Computed properties of Na2AuBr5 (Cmcm)

This crystal was modelled from Li2AgF5 (Cmcm) by replacing Ag by Au, then replacing Li by Na, then replacing F by Br.

We optimised the atoms and lattice with plane-wave PBE, keeping the symmetry. For comparison we relaxed it with the machine-learned potential PET-MAD-S 1.6 and r2SCAN.

Computing times, on virtual CPUs of a shared Intel Xeon (Granite Rapids) server
Method | k-points | One run
PBE | 6×6×3 | 3.8 min on 1 CPU
r2SCAN | 6×6×3 | 1.9 min on 2 CPUs
PET-MAD-S 1.6 | n/a | under 1 s on 1 CPU
One run is the wall time to compute the 16-atom cell from scratch, at fixed geometry with those k-points, plus any analysis of its bands, orbitals and charges, which differs between methods.

The density of states is a broadened average over interpolated bands, and can be 20% or more from the value at the Fermi level itself. The formation energy's elemental references include the Br2 molecule.

Formation energy (eV/atom): PBE gives −0.908, PET-MAD-S 1.6 gives −1.069, r2SCAN gives −1.057
Volume per atom (Å³): PBE gives 34.87, PET-MAD-S 1.6 gives 31.48, r2SCAN gives 32.83
Bulk modulus (GPa): PET-MAD-S 1.6 gives 14
Density of states within 0.4 eV of E_F (states/eV per atom): PBE gives 0.29, r2SCAN gives 0.25

It has no band gap in PBE, and the states at the Fermi level are mainly Br p and Au d.

At 0 K, PBE finds a vibration that is very soft or unstable.

The crystal is orthorhombic (Cmcm). Its primitive cell in extended XYZ format, in Å:
16
Lattice="3.2143 -6.8279 0 3.2143 6.8279 0 0 0 12.7096" pbc="T T T"
Na 3.214 -4.424 5.32
Na 3.214 -4.424 1.035
Na 3.214 4.424 11.675
Na 3.214 4.424 7.39
Br 3.214 -2.527 11.336
Br 3.214 -2.527 7.729
Br 3.214 -6.069 11.291
Br 3.214 -6.069 7.774
Br 3.214 -2.657 3.177
Br 3.214 2.657 9.532
Br 3.214 6.069 4.936
Br 3.214 6.069 1.419
Br 3.214 2.527 1.374
Br 3.214 2.527 4.981
Au 3.214 -4.295 9.532
Au 3.214 4.295 3.177